Computed properties of Zn7Ga3 (P-1)

The starting structure is a calculated one from the Alexandria database (agm005535821).

Method
We optimised the atoms and lattice with plane-wave PBEsol in our DFT code, keeping the symmetry. For comparison we relaxed it with r2SCAN (our DFT code).

Computing times, on virtual CPUs of a shared AMD EPYC server
Method | k-points | One run
PBEsol (our DFT code) | 9×7×4 | 88 s on 1 CPU
r2SCAN (our DFT code) | 9×7×4 | 57 s on 1 CPU
OFR2 (VASP) | 9×7×4 | not given
HSE06 (our DFT code) | 9×7×4 | 52 s on 8 CPUs
One run is the wall time to compute the 10-atom cell from scratch, at fixed geometry with those k-points, plus any analysis of its bands, orbitals and charges, which differs between methods.

The relaxed crystal lies within 0.1 Å of the higher symmetry C2/m. In a test of crystals so near a higher symmetry, about one in twenty had stopped over 1 meV per atom short of its minimum. The density of states is a broadened average over interpolated bands, and can be 20% or more from the value at the Fermi level itself.

Structure
The crystal is triclinic (P-1). Its primitive cell in fractional coordinates:
a, b, c = 3.821, 5.115, 8.106 Å; α, β, γ = 99.11°, 103.15°, 90.03°
Zn 0 0 0
Zn 0.1992 0.5992 0.3985
Zn 0.8008 0.4008 0.6015
Zn 0.3998 0.6986 0.7998
Zn 0.6002 0.3014 0.2002
Zn 0.4037 0.2016 0.8051
Zn 0.5963 0.7984 0.1949
Ga 0 0.5 0
Ga 0.1938 0.0971 0.3893
Ga 0.8062 0.9029 0.6107

Stability
At 0 K, PBEsol finds no imaginary vibration at the zone centre. In PBEsol it is unstable against its elements.

Properties
Property | PBEsol | r2SCAN
Formation energy (eV/atom) | 0.038 | 0.063
Volume per atom (Å³) | 15.22 | 15.55
Bulk modulus (GPa) | 74 | 67
Density of states at E_F (states/eV per atom) | 0.28 | 0.25
Shear modulus (GPa) | 17 | 18
Debye temperature from elasticity (K) | 206 | 215
Highest phonon at Γ (cm⁻¹) | 230 | 248

It has no band gap in PBEsol, and the states at the Fermi level are mainly Ga p, Zn s and Zn p. It has none in HSE06 either. The machine-learned potential SevenNet-l3i5 has no result, as it relaxes the parent to another structure.